Relaxed structures: In2Al2N3P

In In2Al2N3P, every P atom was replaced by As or Sb. Each began in the structure of In2Al2N3P, and the atoms and the lattice relaxed within its symmetry.

In2Al2N3P (Pmm2), relaxed in TM (VASP):
{"group": "Pmm2", "cell": {"a": 3.41, "b": 3.539, "c": 9.827}, "sites": [["Al", "1a", 0, 0, 0.5124], ["Al", "1a", 0, 0, 0.9624], ["In", "1d", 0.5, 0.5, 0.2917], ["In", "1d", 0.5, 0.5, 0.7351], ["N", "1b", 0, 0.5, 0.5998], ["N", "1c", 0.5, 0, 0.4214], ["N", "1c", 0.5, 0, 0.867], ["P", "1b", 0, 0.5, 0.1102]]}

In2Al2N3P (Pmm2), relaxed in r2SCAN+rVV10+SOC (our DFT code):
{"group": "Pmm2", "cell": {"a": 3.418, "b": 3.528, "c": 9.822}, "sites": [["Al", "1a", 0, 0, 0.5121], ["Al", "1a", 0, 0, 0.9628], ["In", "1d", 0.5, 0.5, 0.2909], ["In", "1d", 0.5, 0.5, 0.7349], ["N", "1b", 0, 0.5, 0.6017], ["N", "1c", 0.5, 0, 0.4205], ["N", "1c", 0.5, 0, 0.866], ["P", "1b", 0, 0.5, 0.1111]]}

In2Al2N3P (Pmm2), relaxed in HSE06 (our DFT code):
{"group": "Pmm2", "cell": {"a": 3.433, "b": 3.531, "c": 9.776}, "sites": [["Al", "1a", 0, 0, 0.5119], ["Al", "1a", 0, 0, 0.9631], ["In", "1d", 0.5, 0.5, 0.2905], ["In", "1d", 0.5, 0.5, 0.7347], ["N", "1b", 0, 0.5, 0.6027], ["N", "1c", 0.5, 0, 0.4203], ["N", "1c", 0.5, 0, 0.8653], ["P", "1b", 0, 0.5, 0.1116]]}

In2Al2N3As (Pmm2), relaxed in r2SCAN (our DFT code):
{"group": "Pmm2", "cell": {"a": 3.419, "b": 3.585, "c": 10.008}, "sites": [["Al", "1a", 0, 0, 0.5149], ["Al", "1a", 0, 0, 0.955], ["As", "1b", 0, 0.5, 0.1103], ["In", "1d", 0.5, 0.5, 0.3], ["In", "1d", 0.5, 0.5, 0.7332], ["N", "1b", 0, 0.5, 0.6012], ["N", "1c", 0.5, 0, 0.4246], ["N", "1c", 0.5, 0, 0.8608]]}

In2Al2N3As (Pmm2), relaxed in PBEsol (our DFT code):
{"group": "Pmm2", "cell": {"a": 3.382, "b": 3.58, "c": 10.094}, "sites": [["Al", "1a", 0, 0, 0.516], ["Al", "1a", 0, 0, 0.953], ["As", "1b", 0, 0.5, 0.1096], ["In", "1d", 0.5, 0.5, 0.3024], ["In", "1d", 0.5, 0.5, 0.7339], ["N", "1b", 0, 0.5, 0.6012], ["N", "1c", 0.5, 0, 0.4241], ["N", "1c", 0.5, 0, 0.8597]]}

In2Al2N3As (Pmm2), relaxed in TM (VASP):
{"group": "Pmm2", "cell": {"a": 3.379, "b": 3.589, "c": 10.067}, "sites": [["Al", "1a", 0, 0, 0.5161], ["Al", "1a", 0, 0, 0.953], ["As", "1b", 0, 0.5, 0.109], ["In", "1d", 0.5, 0.5, 0.3032], ["In", "1d", 0.5, 0.5, 0.7337], ["N", "1b", 0, 0.5, 0.5989], ["N", "1c", 0.5, 0, 0.4255], ["N", "1c", 0.5, 0, 0.8606]]}

In2Al2N3As (Pmm2), relaxed in r2SCAN+rVV10+SOC (our DFT code):
{"group": "Pmm2", "cell": {"a": 3.411, "b": 3.577, "c": 9.979}, "sites": [["Al", "1a", 0, 0, 0.515], ["Al", "1a", 0, 0, 0.9549], ["As", "1b", 0, 0.5, 0.1104], ["In", "1d", 0.5, 0.5, 0.3002], ["In", "1d", 0.5, 0.5, 0.7331], ["N", "1b", 0, 0.5, 0.601], ["N", "1c", 0.5, 0, 0.4246], ["N", "1c", 0.5, 0, 0.8607]]}

In2Al2N3As (Pmm2), relaxed in HSE06 (our DFT code):
{"group": "Pmm2", "cell": {"a": 3.417, "b": 3.577, "c": 9.985}, "sites": [["Al", "1a", 0, 0, 0.5152], ["Al", "1a", 0, 0, 0.9546], ["As", "1b", 0, 0.5, 0.1107], ["In", "1d", 0.5, 0.5, 0.3005], ["In", "1d", 0.5, 0.5, 0.733], ["N", "1b", 0, 0.5, 0.6021], ["N", "1c", 0.5, 0, 0.4244], ["N", "1c", 0.5, 0, 0.8597]]}

In2Al2N3As (Pmm2), relaxed in LDA (CP2K):
{"group": "Pmm2", "cell": {"a": 3.361, "b": 3.556, "c": 10.029}, "sites": [["Al", "1a", 0, 0, 0.5156], ["Al", "1a", 0, 0, 0.9538], ["As", "1b", 0, 0.5, 0.1092], ["In", "1d", 0.5, 0.5, 0.3015], ["In", "1d", 0.5, 0.5, 0.7341], ["N", "1b", 0, 0.5, 0.601], ["N", "1c", 0.5, 0, 0.4242], ["N", "1c", 0.5, 0, 0.8606]]}

In2Al2N3Sb (Pmm2), unstable to distortion according to a learned potential, relaxed in PBEsol (our DFT code):
{"group": "Pmm2", "cell": {"a": 3.179, "b": 3.304, "c": 13.292}, "sites": [["Al", "1a", 0, 0, 0.5396], ["Al", "1a", 0, 0, 0.9028], ["In", "1d", 0.5, 0.5, 0.3546], ["In", "1d", 0.5, 0.5, 0.7209], ["N", "1b", 0, 0.5, 0.6182], ["N", "1c", 0.5, 0, 0.4657], ["N", "1c", 0.5, 0, 0.8278], ["Sb", "1b", 0, 0.5, 0.0703]]}

In2Al2N3Sb (Pmm2), unstable to distortion according to a learned potential, relaxed in TM (VASP):
{"group": "Pmm2", "cell": {"a": 3.169, "b": 3.288, "c": 13.344}, "sites": [["Al", "1a", 0, 0, 0.5392], ["Al", "1a", 0, 0, 0.9036], ["In", "1d", 0.5, 0.5, 0.3537], ["In", "1d", 0.5, 0.5, 0.721], ["N", "1b", 0, 0.5, 0.6171], ["N", "1c", 0.5, 0, 0.466], ["N", "1c", 0.5, 0, 0.8293], ["Sb", "1b", 0, 0.5, 0.0701]]}

In2Al2N3Sb (Pmm2), unstable to distortion according to a learned potential, relaxed in r2SCAN+rVV10+SOC (our DFT code):
{"group": "Pmm2", "cell": {"a": 3.176, "b": 3.305, "c": 13.413}, "sites": [["Al", "1a", 0, 0, 0.5409], ["Al", "1a", 0, 0, 0.9006], ["In", "1d", 0.5, 0.5, 0.3581], ["In", "1d", 0.5, 0.5, 0.7205], ["N", "1b", 0, 0.5, 0.6189], ["N", "1c", 0.5, 0, 0.4685], ["N", "1c", 0.5, 0, 0.827], ["Sb", "1b", 0, 0.5, 0.0655]]}

In2Al2N3Sb (Pmm2), unstable to distortion according to a learned potential, relaxed in HSE06 (our DFT code):
{"group": "Pmm2", "cell": {"a": 3.185, "b": 3.307, "c": 13.696}, "sites": [["Al", "1a", 0, 0, 0.5445], ["Al", "1a", 0, 0, 0.8955], ["In", "1d", 0.5, 0.5, 0.3658], ["In", "1d", 0.5, 0.5, 0.7197], ["N", "1b", 0, 0.5, 0.6212], ["N", "1c", 0.5, 0, 0.4735], ["N", "1c", 0.5, 0, 0.8234], ["Sb", "1b", 0, 0.5, 0.0564]]}

In2Al2N3Sb (Pmm2), unstable to distortion according to a learned potential, relaxed in LDA (CP2K):
{"group": "Pmm2", "cell": {"a": 3.156, "b": 3.285, "c": 13.176}, "sites": [["Al", "1a", 0, 0, 0.5392], ["Al", "1a", 0, 0, 0.9034], ["In", "1d", 0.5, 0.5, 0.354], ["In", "1d", 0.5, 0.5, 0.7212], ["N", "1b", 0, 0.5, 0.6176], ["N", "1c", 0.5, 0, 0.4657], ["N", "1c", 0.5, 0, 0.8287], ["Sb", "1b", 0, 0.5, 0.0701]]}
